Relaxed structures: Pt9Cu2In

One point defect at a time was put into Pt9Cu2In: Pt vacancy (site 1 of 4); Cu-on-Pt antisite (site 2 of 4); Pt vacancy (site 3 of 4). The perfect cell has 24 atoms. Its lattice was held, and the atoms relaxed.

Pt9Cu2In (P4/mmm), relaxed in r2SCAN (VASP):
{"group": "P4/mmm", "cell": {"a": 3.924, "c": 11.731}, "sites": [["Cu", "2h", 0.5, 0.5, 0.3392], ["In", "1c", 0.5, 0.5, 0], ["Pt", "1a", 0, 0, 0], ["Pt", "2e", 0, 0.5, 0.5], ["Pt", "2g", 0, 0, 0.338], ["Pt", "4i", 0, 0.5, 0.1765]]}

Pt9Cu2In (P4/mmm), relaxed in PBEsol (VASP):
{"group": "P4/mmm", "cell": {"a": 3.898, "c": 11.658}, "sites": [["Cu", "2h", 0.5, 0.5, 0.3391], ["In", "1c", 0.5, 0.5, 0], ["Pt", "1a", 0, 0, 0], ["Pt", "2e", 0, 0.5, 0.5], ["Pt", "2g", 0, 0, 0.338], ["Pt", "4i", 0, 0.5, 0.1765]]}

A neutral Pt vacancy (site 1 of 4) in Pt9Cu2In (P4/mmm), 24-atom cell, relaxed in r2SCAN (VASP):
{"group": "I4/mmm", "cell": {"a": 5.55, "c": 23.461}, "sites": [["Cu", "8g", 0, 0.5, 0.1686], ["In", "4c", 0, 0.5, 0], ["Pt", "2b", 0, 0, 0.5], ["Pt", "4e", 0, 0, 0.1677], ["Pt", "4e", 0, 0, 0.3302], ["Pt", "8f", 0.25, 0.25, 0.25], ["Pt", "16m", 0.2479, 0.2479, 0.0871]]}

A neutral Pt vacancy (site 1 of 4) in Pt9Cu2In (P4/mmm), 24-atom cell, relaxed in PBEsol (VASP):
{"group": "I4/mmm", "cell": {"a": 5.512, "c": 23.316}, "sites": [["Cu", "8g", 0, 0.5, 0.1686], ["In", "4c", 0, 0.5, 0], ["Pt", "2b", 0, 0, 0.5], ["Pt", "4e", 0, 0, 0.1678], ["Pt", "4e", 0, 0, 0.3303], ["Pt", "8f", 0.25, 0.25, 0.25], ["Pt", "16m", 0.2481, 0.2481, 0.0873]]}

A neutral Cu-on-Pt antisite (site 2 of 4) in Pt9Cu2In (P4/mmm), 24-atom cell, relaxed in r2SCAN (VASP):
{"group": "Fmmm", "cell": {"a": 7.849, "b": 7.849, "c": 23.461}, "sites": [["Cu", "4b", 0, 0, 0.5], ["Cu", "16n", 0.2484, 0, 0.4208], ["In", "8d", 0.25, 0, 0.25], ["Pt", "4a", 0, 0, 0], ["Pt", "8c", 0, 0.25, 0.25], ["Pt", "8e", 0.25, 0.25, 0], ["Pt", "8i", 0, 0, 0.1623], ["Pt", "8i", 0, 0, 0.3388], ["Pt", "16j", 0.25, 0.25, 0.161], ["Pt", "16m", 0, 0.247, 0.4202]]}

A neutral Cu-on-Pt antisite (site 2 of 4) in Pt9Cu2In (P4/mmm), 24-atom cell, relaxed in PBEsol (VASP):
{"group": "Fmmm", "cell": {"a": 7.796, "b": 7.796, "c": 23.316}, "sites": [["Cu", "4b", 0, 0, 0.5], ["Cu", "16n", 0.2481, 0, 0.4207], ["In", "8d", 0.25, 0, 0.25], ["Pt", "4a", 0, 0, 0], ["Pt", "8c", 0, 0.25, 0.25], ["Pt", "8e", 0.25, 0.25, 0], ["Pt", "8i", 0, 0, 0.1621], ["Pt", "8i", 0, 0, 0.3388], ["Pt", "16j", 0.25, 0.25, 0.161], ["Pt", "16m", 0, 0.2475, 0.4201]]}

A neutral Pt vacancy (site 3 of 4) in Pt9Cu2In (P4/mmm), 24-atom cell, relaxed in r2SCAN (VASP):
{"group": "I4mm", "cell": {"a": 5.55, "c": 23.461}, "sites": [["Cu", "4b", 0, 0.5, 0.1711], ["Cu", "4b", 0, 0.5, 0.3306], ["In", "4b", 0, 0.5, 0.4986], ["Pt", "2a", 0, 0, 0.1694], ["Pt", "2a", 0, 0, 0.3309], ["Pt", "2a", 0, 0, 0.4998], ["Pt", "2a", 0, 0, 0.6703], ["Pt", "2a", 0, 0, 0.9983], ["Pt", "8c", 0.2458, 0.2458, 0.9094], ["Pt", "8c", 0.246, 0.246, 0.7522], ["Pt", "8c", 0.2498, 0.2498, 0.0883]]}

A neutral Pt vacancy (site 3 of 4) in Pt9Cu2In (P4/mmm), 24-atom cell, relaxed in PBEsol (VASP):
{"group": "I4mm", "cell": {"a": 5.512, "c": 23.316}, "sites": [["Cu", "4b", 0, 0.5, 0.1709], ["Cu", "4b", 0, 0.5, 0.3307], ["In", "4b", 0, 0.5, 0.4987], ["Pt", "2a", 0, 0, 0.1696], ["Pt", "2a", 0, 0, 0.3309], ["Pt", "2a", 0, 0, 0.4996], ["Pt", "2a", 0, 0, 0.6703], ["Pt", "2a", 0, 0, 0.9982], ["Pt", "8c", 0.2459, 0.2459, 0.9093], ["Pt", "8c", 0.2461, 0.2461, 0.7522], ["Pt", "8c", 0.2497, 0.2497, 0.0884]]}
